Crystal record: Al3P2As (C222)

The starting structure is that of AlP (F-43m), with 1/3 of the P replaced by As in one ordered arrangement.

PBEsol: plane-wave DFT (GPAW), gave the structure
MACE-MPA-0: machine-learned potential, relaxed for itself
PBE: plane-wave DFT (VASP), relaxed for itself

Computing times, on virtual CPUs of a shared server
Method | k-points | One run
PBEsol (GPAW) | 5×5×5 | 2.4 min on 2 CPUs
PBE (VASP) | 5×5×5 | not given
LAK (VASP) | 5×5×5 | not given
MACE-MPA-0 | n/a | under 1 s on 1 CPU
One run is the wall time to compute the 12-atom cell from scratch, at fixed geometry with those k-points, plus any analysis of its bands, orbitals and charges, which differs between methods.

The formation energy's elemental references include orthorhombic P.

The crystal is orthorhombic (C222). Its primitive cell in extended XYZ format, in Å:
12
Lattice="2.7723 -8.3148 0 2.7723 8.3148 0 0 0 5.5449" pbc="T T T"
Al 1.361 -1.353 4.143
Al 4.184 -1.353 1.402
Al 4.184 1.353 4.143
Al 1.361 1.353 1.402
Al 1.386 4.157 4.094
Al 1.386 -4.157 1.451
P 2.772 0 2.772
P 0 0 0
P 2.772 -5.569 2.772
P 2.772 5.569 2.772
As 2.772 2.766 0
As 2.772 -2.766 0

At 0 K, PBEsol finds no imaginary vibration at the zone centre.

Property | PBEsol | MACE-MPA-0 | PBE
Formation energy (eV/atom) | −0.525 | −0.581 | −0.577
Bulk modulus (GPa) | 82 | 94 | n/a
Shear modulus (GPa) | 43 | 42 | n/a